Relaxed structures: RuSb2

In RuSb2, every Sb atom was replaced by P, As or Sn. Each began in the structure of RuSb2, and the atoms and the lattice relaxed within its symmetry.

RuSb2 (Pnnm), relaxed in PBE (CP2K):
{"group": "Pnnm", "cell": {"a": 6.058, "b": 6.79, "c": 3.255}, "sites": [["Ru", "2a", 0, 0, 0], ["Sb", "4g", 0.182, 0.3577, 0]]}

RuSn2 (P42/mnm), relaxed in PBEsol (VASP):
{"group": "P4_2/mnm", "cell": {"a": 6.549, "c": 3.273}, "sites": [["Ru", "2a", 0, 0, 0], ["Sn", "4f", 0.2206, 0.7794, 0.5]]}

RuSn2 (P42/mnm), relaxed in PBE (CP2K):
{"group": "P4_2/mnm", "cell": {"a": 6.663, "c": 3.358}, "sites": [["Ru", "2a", 0, 0, 0], ["Sn", "4f", 0.2199, 0.7801, 0.5]]}
